Crystal record: Mo2CAl (P-6m2)

This crystal was derived from Mo2CSi (P-6m2; itself made from WC by substitution) by replacing Si by Al.

How was it computed?
The geometry is from PBEsol (420 eV cutoff) under symmetry constraints. Values from the machine-learned potential SevenNet-l3i5 follow a separate relaxation.

Computing times, on virtual CPUs of a shared Intel Xeon (Granite Rapids) server
Method | k-points | One run
PBEsol | 15×15×6 | 22 s on 1 CPU
r2SCAN | 15×15×6 | 17 s on 1 CPU
SevenNet-l3i5 | n/a | under 1 s on 1 CPU
One run is the wall time to compute the 4-atom cell from scratch, at fixed geometry with those k-points, plus any analysis of its bands, orbitals and charges, which differs between methods.

The formation energy's elemental references include diamond-cubic C. The plasma energy is the unscreened one, from the bands' slopes on the Fermi surface, which was sampled on a fine grid of its own, and not on the k-mesh. It is not the plasmon's energy, which is shifted by transitions between bands. Among metals that have been measured, Drude fits to optical data mostly come within 10% of such values for simple and noble metals. They are up to about 40% lower for transition metals and their compounds, and lower still for strongly correlated ones. The mean over directions is a root mean square, and can be far from the value in any one direction: here the values in the basal plane and along c differ by a factor of up to 2.1. The resistivity is only the part that phonons cause in a perfect, ordered crystal, by the Boltzmann equation with harmonic phonons and no thermal expansion. In tests, half of 39 compounds measured 1.2 to 2 times PBEsol's, in part from their defects. A third measured more, carbides often several times as much, and a few somewhat less. The mean over directions is the inverse of the mean conductivity, and is near a polycrystal's value.

Where are the atoms?
The crystal is hexagonal (P-6m2). Its primitive cell in POSCAR format:
Mo2CAl
1.0
2.8899 0 0
-1.445 2.5028 0
0 0 7.1206
C Al Mo
1 1 2
Direct
0.6667 0.3333 0.5
0.6667 0.3333 0
0 0 0.692
0 0 0.308

What is known of its stability?
At 0 K, PBEsol finds no imaginary vibration in a supercell of 72 atoms.

What does the calculation predict?
Property | Method and value
Formation energy (eV/atom) | PBEsol gives −0.123, SevenNet-l3i5 gives −0.126
Volume per atom (Å³) | PBEsol gives 12.88, SevenNet-l3i5 gives 13.41
Resistivity from phonons at 300 K (mean over directions), in μΩ cm | PBEsol gives 25.5
Drude plasma energy (mean over directions), in eV | PBEsol gives 4.39

It has no band gap in PBEsol, and the states at the Fermi level are mainly Mo d.